Relaxed structures: ScSb3Se4Te2

In a sheet of ScSb3Se4Te2, a fraction x of the Sc atoms was replaced by In. Every composition used one cell of 20 atoms with 2 of these sites, and the atoms and the in-plane lattice relaxed.

A sheet of ScInSb6Se8Te4, relaxed in r2SCAN (VASP):
20
Lattice="-7.1356 4.0888 0 0 -8.1775 0 0 0 19.8112" pbc="T T F"
Te -3.537 -6.146 6.46
Te -7.099 -4.089 6.507
Te -3.537 -2.031 6.46
Te -7.066 0 6.48
Sb -2.316 -4.089 8.082
Sb -2.314 0 8.193
Sb -5.933 -2.049 8.366
Sb -5.933 2.049 8.366
Se -4.834 -4.089 10.123
Se -4.82 0 10.129
Se -1.005 -6.169 10.165
Se -1.005 -2.009 10.165
Sc -7.042 -4.089 11.766
Sb -3.531 -6.145 11.978
Sb -3.531 -2.032 11.978
In -7.03 0 11.971
Se -5.888 -2.1 13.287
Se -2.239 0 13.299
Se -5.888 2.1 13.287
Se -2.277 -4.089 13.368

A sheet of ScInSb6Se8Te4, relaxed in PBEsol (VASP):
20
Lattice="-7.0378 4.0482 0 0 -8.0963 0 0 0 19.8112" pbc="T T F"
Te -3.483 -6.087 6.505
Te -7.007 -4.048 6.508
Te -3.483 -2.01 6.505
Te -6.967 0 6.487
Sb -2.282 -4.048 8.184
Sb -5.835 -2.027 8.334
Sb -2.282 0 8.288
Sb -5.835 2.027 8.334
Se -4.74 -4.048 10.112
Se -4.735 0 10.117
Se -1.03 -6.1 10.156
Se -1.03 -1.996 10.156
Sc -6.964 -4.048 11.746
Sb -3.469 -6.08 11.925
Sb -3.469 -2.016 11.925
In -6.932 0 11.996
Se -5.829 -2.11 13.261
Se -2.183 0 13.27
Se -5.829 2.11 13.261
Se -2.258 -4.048 13.36

A sheet of InSb3Se4Te2, relaxed in r2SCAN (VASP):
20
Lattice="-7.1405 4.0945 0 0 -8.1889 0 0 0 19.8273" pbc="T T F"
Te -3.51 -6.142 6.484
Te -7.079 -4.094 6.493
Te -3.51 -2.047 6.484
Te -7.079 0 6.493
Sb -2.303 -4.094 8.171
Sb -2.303 0 8.171
Sb -5.914 -2.047 8.354
Sb -5.914 2.047 8.354
Se -4.791 -4.094 10.098
Se -4.791 0 10.098
Se -1.009 -6.142 10.169
Se -1.009 -2.047 10.169
In -7.083 -4.094 11.905
In -7.083 0 11.905
Sb -3.539 -6.142 11.954
Sb -3.539 -2.047 11.954
Se -5.906 -2.047 13.306
Se -5.906 2.047 13.306
Se -2.31 -4.094 13.365
Se -2.31 0 13.365

A sheet of InSb3Se4Te2, relaxed in PBEsol (VASP):
20
Lattice="-7.0482 4.0591 0 0 -8.1183 0 0 0 19.8273" pbc="T T F"
Te -3.448 -6.089 6.524
Te -6.987 -4.059 6.496
Te -3.448 -2.03 6.524
Te -6.987 0 6.496
Sb -2.269 -4.059 8.264
Sb -5.821 -2.03 8.323
Sb -2.269 0 8.264
Sb -5.821 2.03 8.323
Se -4.708 -4.059 10.082
Se -4.708 0 10.082
Se -1.024 -6.089 10.156
Se -1.024 -2.03 10.156
Sb -3.485 -6.089 11.899
In -7.004 -4.059 11.913
Sb -3.485 -2.03 11.899
In -7.004 0 11.913
Se -5.843 -2.03 13.29
Se -5.843 2.03 13.29
Se -2.292 -4.059 13.351
Se -2.292 0 13.351
